Crystal record: LaFeRhGe4 (Pnma)

The starting structure is that of NdRh2Sn4 (Pnma), with the Rh on one of its sites replaced by Fe, Nd replaced by La, and Sn replaced by Ge.

VASP relaxed the atoms and the lattice in PBE, with PBE PAW potentials (Fe_pv, Ge_d, Rh_pv, La), a 520 eV cutoff, Gaussian smearing of 0.1 eV and 2×6×4 k-points along the computed cell's own vectors. The spins are collinear and spin–orbit coupling is left out, so no moment has an orbital part. An atom's moment is the part within a sphere round it, so the atoms' moments needn't add up to the cell's. In a test, such moments on V to Ni lay typically 0.2 to 0.4 μB from measured ordered moments. In a test, a search of spin orders like the one below ended with antiparallel spins for three in four known antiferromagnets, and with parallel ones for seven in eight ferromagnets.

Computing times, on virtual CPUs of a shared Intel Xeon server
Method | k-points | Work | Runs | Total CPU time
PBE (VASP) | 2×6×4 | 1 cell of 28 atoms, relaxed | 7 | 46 h
A total includes any relaxation, mostly from another method's geometry, and further runs for band edges, spin states, other properties or references, whose cells and meshes can differ.

The PBE formation energy is against the pure elements, each relaxed by the same method, and has no fitted corrections. In a test on known compounds, such values lay typically 0.05 eV per atom from measured enthalpies, and over 0.18 in one case of ten. It doesn't show whether the crystal is stable against other compounds.

The crystal is orthorhombic (Pnma). Its 28-atom cell in extended XYZ format, in Å:
28
Lattice="17.4864 0 0 0 4.2496 0 0 0 6.6874" pbc="T T T"
Fe 0.565 1.062 5.032
Fe 8.178 3.187 1.688
Fe 9.308 1.062 4.999
Fe 16.921 3.187 1.655
Ge 3.408 1.062 1.972
Ge 9.824 3.187 6.561
Ge 14.409 3.187 1.991
Ge 0.47 1.062 0.931
Ge 5.666 3.187 1.353
Ge 16.406 1.062 3.217
Ge 17.016 3.187 5.757
Ge 9.213 1.062 2.413
Ge 3.078 1.062 4.697
Ge 1.081 3.187 3.47
Ge 14.079 3.187 4.715
Ge 7.662 1.062 0.126
Ge 5.335 3.187 5.316
Ge 8.273 3.187 4.274
Ge 12.151 1.062 1.372
Ge 11.821 1.062 5.334
Rh 13.852 1.062 3.332
Rh 5.109 1.062 0.012
Rh 12.377 3.187 6.676
Rh 3.634 3.187 3.355
La 15.01 1.062 6.584
La 2.476 3.187 0.103
La 11.219 3.187 3.24
La 6.267 1.062 3.447

Spin moments in μB, in the same order of atoms:
PBE: 0.89 0.89 −0.88 −0.88 0.01 0.01 0.00 0.01 0.00 0.01 −0.01 −0.01 0.00 −0.01 −0.01 −0.01 0.01 0.01 −0.01 0.00 −0.01 0.01 −0.01 0.01 0.00 0.00 0.00 0.00

Property | Method and value
Net spin moment of the 28-atom cell | PBE gives 0.00 μB
Formation energy | PBE gives −0.451 eV/atom
Volume | PBE gives 17.75 Å³ per atom

In PBE the state given has antiparallel spins that cancel, and no gap or one of under 0.1 eV. Its spins started with sizes of 3 μB on Fe. The crystal was first relaxed from a start with parallel spins, and two other patterns of signs were then tried at that geometry. The lower lay 2 meV per atom of Fe below the first state, so it was relaxed in its turn and is the one given. The first had no atom with a moment of 0.1 μB or more, with a net moment of 0.01 μB for this cell. So small a difference leaves the true order open. The relaxation kept the symmetry of the atoms and their starting spins. Any distortions of under 0.02 Å were then averaged out.